Relaxed structures: ZnAl2SnN4

In ZnAl2SnN4, every Sn atom was replaced by Si, Ge, Zr or Hf. Each began in the structure of ZnAl2SnN4, and the atoms and the lattice relaxed within its symmetry.

ZnAl2SiN4 (Pm), relaxed in r2SCAN (VASP):
{"group": "Pm", "cell": {"a": 4.986, "b": 3.053, "c": 5.458, "beta": 90.28}, "sites": [["Al", "1a", 0.4942, 0, 0.6655], ["Al", "1b", 0.5066, 0.5, 0.1684], ["N", "1a", 0.1253, 0, 0.7043], ["N", "1a", 0.6445, 0, 0.9996], ["N", "1b", 0.118, 0.5, 0.1381], ["N", "1b", 0.5903, 0.5, 0.4955], ["Si", "1a", 0.0009, 0, 0.9911], ["Zn", "1b", 0.9931, 0.5, 0.5042]]}

ZnAl2GeN4 (Pm), relaxed in r2SCAN (VASP):
{"group": "Pm", "cell": {"a": 5.095, "b": 3.118, "c": 5.498, "beta": 90.02}, "sites": [["Al", "1a", 0.4948, 0, 0.662], ["Al", "1b", 0.505, 0.5, 0.1721], ["Ge", "1a", 0.0011, 0, 0.9913], ["N", "1a", 0.1307, 0, 0.6873], ["N", "1a", 0.628, 0, 0.0003], ["N", "1b", 0.1277, 0.5, 0.1515], ["N", "1b", 0.5947, 0.5, 0.4976], ["Zn", "1b", 0.9908, 0.5, 0.5044]]}

ZnAl2ZrN4 (Pm), relaxed in r2SCAN (VASP):
{"group": "Pm", "cell": {"a": 5.313, "b": 3.28, "c": 5.51, "beta": 90.47}, "sites": [["Al", "1a", 0.4942, 0, 0.3458], ["Al", "1b", 0.4992, 0.5, 0.8259], ["N", "1a", 0.1404, 0, 0.3391], ["N", "1a", 0.5984, 0, 0.0005], ["N", "1b", 0.146, 0.5, 0.8302], ["N", "1b", 0.6024, 0.5, 0.4993], ["Zn", "1b", 0.9881, 0.5, 0.4912], ["Zr", "1a", 0.0041, 0, 0.0014]]}

ZnAl2HfN4 (Pm), relaxed in PBEsol (VASP):
{"group": "Pm", "cell": {"a": 5.28, "b": 3.269, "c": 5.489, "beta": 90.58}, "sites": [["Al", "1a", 0.4945, 0, 0.3459], ["Al", "1b", 0.5, 0.5, 0.8271], ["Hf", "1a", 0.0027, 0, 0.0002], ["N", "1a", 0.1381, 0, 0.3369], ["N", "1a", 0.6037, 0, 0.001], ["N", "1b", 0.1432, 0.5, 0.833], ["N", "1b", 0.6026, 0.5, 0.4996], ["Zn", "1b", 0.9879, 0.5, 0.4897]]}

ZnAl2GeN4 (Pm), held on the lattice of ZnAl2SnN4, relaxed in r2SCAN (VASP):
{"group": "Pm", "cell": {"a": 5.283, "b": 3.237, "c": 5.579, "beta": 90.01}, "sites": [["Al", "1a", 0.4919, 0, 0.6608], ["Al", "1b", 0.506, 0.5, 0.1714], ["Ge", "1a", 0.0021, 0, 0.9905], ["N", "1a", 0.1311, 0, 0.6862], ["N", "1a", 0.6312, 0, 0.0017], ["N", "1b", 0.1295, 0.5, 0.1484], ["N", "1b", 0.5925, 0.5, 0.4995], ["Zn", "1b", 0.9886, 0.5, 0.5081]]}
